Tetragonal ScPdAg from first principles

This crystal was modelled from ScAuAg (I4mm) by replacing Au by Pd.

Our DFT code relaxed the cell in r2SCAN, with our DFT code's soft PAW datasets, plane waves to 500 eV, Gaussian smearing of 0.1 eV. A copy was also relaxed with the hybrid HSE06 (our DFT code).

Computing times, on virtual CPUs of a shared AMD EPYC server
Method | k-points | One run
r2SCAN (our DFT code) | 11×11×11 | 44 s on 1 CPU
SCAN (VASP) | 11×11×11 | not given
HSE06 (our DFT code) | 9×9×9 | 39 s on 4 CPUs
HISS (our DFT code) | 9×9×9 | 42 s on 4 CPUs
One run is the wall time to compute the 3-atom cell from scratch, at fixed geometry with those k-points, plus any analysis of its bands, orbitals and charges, which differs between methods.

The plasma energy is the unscreened one, from the bands' slopes on the Fermi surface, which was sampled on a fine grid of its own, and not on the k-mesh. It is not the plasmon's energy, which is shifted by transitions between bands. Among metals that have been measured, Drude fits to optical data mostly come within 10% of such values for simple and noble metals. They are up to about 40% lower for transition metals and their compounds, and lower still for strongly correlated ones. The mean over directions is a root mean square. The resistivity is only the part that phonons cause in a perfect, ordered crystal, by the Boltzmann equation with harmonic phonons and no thermal expansion. In tests, half of 74 compounds measured 1.1 to 2 times r2SCAN's value, or 1.2 to 2.1 times PBEsol's, in part from their defects. A quarter measured more, carbides often several times as much, and a few about a third less than was computed. The mean over directions is the inverse of the mean conductivity, and is near a polycrystal's value. HSE06 tends to make a metal's bands too wide and its moments too large, so a GGA is often nearer to measurement.

The crystal is tetragonal (I4mm). Its primitive cell in extended XYZ format, in Å:
3
Lattice="0 -3.4421 0 -3.4421 0 0 1.7211 -1.7211 -4.4681" pbc="T T T"
Sc -1.721 -1.721 -4.427
Ag -1.721 -1.721 -1.541
Pd 0 -3.442 -3.09

Formation energy (eV/atom): r2SCAN gives −0.606, HSE06 gives −0.690
Volume per atom (Å³): r2SCAN gives 17.65, HSE06 gives 17.87
Resistivity from phonons at 300 K (mean over directions), in μΩ cm: r2SCAN gives 15.2
Drude plasma energy (mean over directions), in eV: r2SCAN gives 4.60

It has no band gap in r2SCAN. It has none in HSE06 or HISS either.

At 0 K, r2SCAN finds no imaginary vibration in a supercell of 192 atoms.